Relaxed structures: LaAu2In2

In LaAu2In2, every La atom was replaced by Ca, Y or Lu. Each began in the structure of LaAu2In2, and the atoms and the lattice relaxed within its symmetry.

LaAu2In2 (I4/mmm), relaxed in vdW-DF3-opt2 (Quantum ESPRESSO):
{"group": "I4/mmm", "cell": {"a": 4.366, "c": 12.52}, "sites": [["Au", "4e", 0, 0, 0.3928], ["In", "4d", 0, 0.5, 0.25], ["La", "2a", 0, 0, 0]]}

YAu2In2 (I4/mmm), relaxed in PBEsol (our DFT code):
{"group": "I4/mmm", "cell": {"a": 4.173, "c": 12.743}, "sites": [["Au", "4e", 0, 0, 0.3969], ["In", "4d", 0, 0.5, 0.25], ["Y", "2a", 0, 0, 0]]}

YAu2In2 (I4/mmm), relaxed in vdW-DF3-opt2 (Quantum ESPRESSO):
{"group": "I4/mmm", "cell": {"a": 4.185, "c": 12.908}, "sites": [["Au", "4e", 0, 0, 0.3974], ["In", "4d", 0, 0.5, 0.25], ["Y", "2a", 0, 0, 0]]}

LuAu2In2 (I4/mmm), unstable to distortion according to a learned potential, relaxed in PBEsol (our DFT code):
{"group": "I4/mmm", "cell": {"a": 4.111, "c": 12.908}, "sites": [["Au", "4e", 0, 0, 0.3984], ["In", "4d", 0, 0.5, 0.25], ["Lu", "2a", 0, 0, 0]]}

LuAu2In2 (I4/mmm), held on the lattice of LaAu2In2, relaxed in r2SCAN (our DFT code):
{"group": "I4/mmm", "cell": {"a": 4.408, "c": 12.364}, "sites": [["Au", "4e", 0, 0, 0.3925], ["In", "4d", 0, 0.5, 0.25], ["Lu", "2a", 0, 0, 0]]}

LuAu2In2 (I4/mmm), held on the lattice of LaAu2In2, relaxed in PBEsol (our DFT code):
{"group": "I4/mmm", "cell": {"a": 4.357, "c": 12.319}, "sites": [["Au", "4e", 0, 0, 0.3933], ["In", "4d", 0, 0.5, 0.25], ["Lu", "2a", 0, 0, 0]]}
